Relaxed structures: NbSe2

In NbSe2, one Nb atom in 9 was replaced by Sr or Re. All runs used one cell of 27 atoms, in which the atoms and the lattice relaxed.

NbSe2 (P-3m1), relaxed in optB88-vdW (CP2K):
{"group": "P-3m1", "cell": {"a": 3.519, "c": 6.347}, "sites": [["Nb", "1a", 0, 0, 0], ["Se", "2d", "1/3", "2/3", 0.2625]]}

Sr substituting for Nb in NbSe2 (P-3m1), 1 in 9, relaxed in r2SCAN+rVV10 (our DFT code):
{"group": "R-3m", "cell": {"a": 10.832, "c": 18.606}, "sites": [["Nb", "6c", 0, 0, 0.3343], ["Nb", "18f", 0, 0.3349, 0], ["Se", "18h", 0.0828, 0.5414, 0.5777], ["Se", "18h", 0.1102, 0.2205, 0.2484], ["Se", "18h", 0.111, 0.222, 0.5803], ["Sr", "3a", 0, 0, 0]]}

Sr substituting for Nb in NbSe2 (P-3m1), 1 in 9, relaxed in rVV10 (our DFT code):
{"group": "R-3m", "cell": {"a": 10.956, "c": 18.619}, "sites": [["Nb", "6c", 0, 0, 0.3342], ["Nb", "18f", 0, 0.3357, 0], ["Se", "18h", 0.0834, 0.5417, 0.5763], ["Se", "18h", 0.1102, 0.2204, 0.2465], ["Se", "18h", 0.1109, 0.2219, 0.5787], ["Sr", "3a", 0, 0, 0]]}

Re substituting for Nb in NbSe2 (P-3m1), 1 in 9, relaxed in r2SCAN+rVV10 (our DFT code):
{"group": "R-3m", "cell": {"a": 10.383, "c": 19.02}, "sites": [["Nb", "6c", 0, 0, 0.3306], ["Nb", "18f", 0, 0.3105, 0], ["Re", "3a", 0, 0, 0], ["Se", "18h", 0.1046, 0.5523, 0.9188], ["Se", "18h", 0.1064, 0.2129, 0.9079], ["Se", "18h", 0.1087, 0.5543, 0.2464]]}

Re substituting for Nb in NbSe2 (P-3m1), 1 in 9, relaxed in rVV10 (our DFT code):
{"group": "R-3m", "cell": {"a": 10.506, "c": 19.107}, "sites": [["Nb", "6c", 0, 0, 0.3302], ["Nb", "18f", 0, 0.3088, 0], ["Re", "3a", 0, 0, 0], ["Se", "18h", 0.104, 0.552, 0.918], ["Se", "18h", 0.1066, 0.2131, 0.906], ["Se", "18h", 0.1087, 0.5543, 0.2451]]}

Re substituting for Nb in NbSe2 (P-3m1), 1 in 9, relaxed in optB88-vdW (CP2K):
{"group": "R-3m", "cell": {"a": 10.476, "c": 19.221}, "sites": [["Nb", "6c", 0, 0, 0.3302], ["Nb", "18f", 0, 0.3101, 0], ["Re", "3a", 0, 0, 0], ["Se", "18h", 0.1043, 0.5522, 0.9188], ["Se", "18h", 0.1066, 0.2131, 0.9076], ["Se", "18h", 0.1089, 0.5544, 0.2464]]}
